Computed properties of Rh2In2Sn (P-3m1)

The starting structure is a calculated one from the Alexandria database (agm005939486).

How was it computed?
We optimised the atoms and lattice with plane-wave r2SCAN in our DFT code, keeping the symmetry. For comparison we relaxed it with the hybrid HSE06 (our DFT code), PBEsol (our DFT code) and the machine-learned potential SevenNet-l3i5.

Computing times, on virtual CPUs of a shared AMD EPYC server
Method | k-points | One run
r2SCAN (our DFT code) | 9×9×6 | 30 s on 1 CPU
r2SCAN (VASP) | 9×9×6 | not given
PBEsol (our DFT code) | 9×9×6 | 28 s on 1 CPU
r2SCAN (our DFT code, second run) | 9×9×6 | 21 s on 1 CPU
mBEEF (VASP) | 9×9×6 | not given
HSE06 (our DFT code) | 7×7×5 | 43 s on 2 CPUs
HSEsol (our DFT code) | 7×7×5 | 42 s on 2 CPUs
SevenNet-l3i5 | n/a | under 1 s on 1 CPU
PBEsol+DMFT (w2dynamics) | 12×12×8 | not given
One run is the wall time to compute the 5-atom cell from scratch, at fixed geometry with those k-points, plus any analysis of its bands, orbitals and charges, which differs between methods. DMFT's k-points and times are for primitive cells, which can have fewer atoms, and one run covers its bands and all the iterations of its loop.

HSE06 tends to make a metal's bands too wide and its moments too large, so a GGA is often nearer to measurement. The density of states is a broadened average over interpolated bands, and can be 20% or more from the value at the Fermi level itself.

What does the calculation predict?
Property | r2SCAN | HSE06 | PBEsol | SevenNet-l3i5
Formation energy (eV/atom) | −0.477 | −0.599 | −0.428 | −0.444
Volume per atom (Å³) | 19.12 | 18.98 | 18.84 | 20.06
Bulk modulus (GPa) | n/a | 137 | 137 | 110
Density of states at E_F (states/eV per atom) | 0.41 | 0.34 | 0.44 | n/a
Shear modulus (GPa) | n/a | 57 | 54 | 25
Debye temperature from elasticity (K) | n/a | 304 | 296 | 205
Highest phonon at Γ (cm⁻¹) | 195 | 197 | 200 | 166

It has no band gap in r2SCAN. It has none in HSE06 or HSEsol either. Local-orbital BLYP in the program SIESTA disagrees on the density of states at E_F, giving 0.68 states/eV per atom. Dynamical mean-field theory (PBEsol+DMFT in w2dynamics; U = 4.5 eV and J = 0.67 eV on Rh d) describes the paramagnet at 600 K. Such results depend on U and J. The paramagnet is a Fermi liquid. It has a mass enhancement of 1.1 and no large unscreened d moment.

What is known of its stability?
At 0 K, r2SCAN finds no imaginary vibration at the zone centre.

Where are the atoms?
data_Rh2In2Sn
_symmetry_space_group_name_H-M 'P-3m1'
_symmetry_Int_Tables_number 164
_cell_length_a 4.459
_cell_length_b 4.459
_cell_length_c 5.551
_cell_angle_alpha 90
_cell_angle_beta 90
_cell_angle_gamma 120
loop_
_atom_site_label
_atom_site_fract_x
_atom_site_fract_y
_atom_site_fract_z
Rh1 0.3333 0.6667 0.144
In1 0.6667 0.3333 0.3601
Sn1 0 0 0